Mg3GaN3 (P4/mmm)

This crystal was derived from Mg3BN3 (P63/mmc) by relaxing it anew from a structure of space group Pmmm, then replacing B by Ga.

We optimised the atoms and lattice with plane-wave r2SCAN in our DFT code, keeping the symmetry. For comparison we relaxed it with the hybrid HSE06 (our DFT code), PBEsol (our DFT code) and the machine-learned potential SevenNet-0.

Computing times, on virtual CPUs of a shared AMD EPYC server
Method | k-points | One run
r2SCAN (our DFT code) | 12×12×5 | 36 s on 1 CPU
r2SCAN (VASP) | 12×12×5 | not given
PBEsol (our DFT code) | 12×12×5 | 20 s on 1 CPU
TASK (VASP) | 12×12×5 | not given
TPSS (VASP) | 12×12×5 | not given
HSE06 (our DFT code) | 11×11×5 | 26 s on 6 CPUs
HISS (our DFT code) | 11×11×5 | 28 s on 6 CPUs
SevenNet-0 | n/a | under 1 s on 1 CPU
One run is the wall time to compute the 7-atom cell from scratch, at fixed geometry with those k-points, plus any analysis of its bands, orbitals and charges, which differs between methods.

HSE06 tends to make a metal's bands too wide and its moments too large, so a GGA is often nearer to measurement. The density of states is a broadened average over interpolated bands, and can be 20% or more from the value at the Fermi level itself.

The crystal is tetragonal (P4/mmm). Its primitive cell in extended XYZ format, in Å:
7
Lattice="3.1113 0 0 0 3.1113 0 0 0 8.6009" pbc="T T T"
Ga 0 0 4.3
N 1.556 1.556 0
N 0 0 2.524
N 0 0 6.077
Mg 0 0 0
Mg 1.556 1.556 2.043
Mg 1.556 1.556 6.558

Property | r2SCAN | HSE06 | PBEsol | SevenNet-0
Formation energy (eV/atom) | −0.574 | −0.411 | −0.508 | −0.529
Volume per atom (Å³) | 11.89 | 12.02 | 11.85 | 11.94
Bulk modulus (GPa) | n/a | 106 | 105 | 116
Density of states at E_F (states/eV per atom) | 0.26 | 0.12 | 0.30 | n/a
Shear modulus (GPa) | n/a | 37 | 51 | 48
Debye temperature from elasticity (K) | n/a | 463 | 539 | 525
Highest phonon at Γ (cm⁻¹) | 824 | 853 | 799 | 715

It has no band gap in r2SCAN, and the states at the Fermi level are mainly N p. It has none in HSE06 either.

At 0 K, r2SCAN finds no imaginary vibration at the zone centre, though the hybrid HISS in our DFT code finds almost no stiffness against one strain.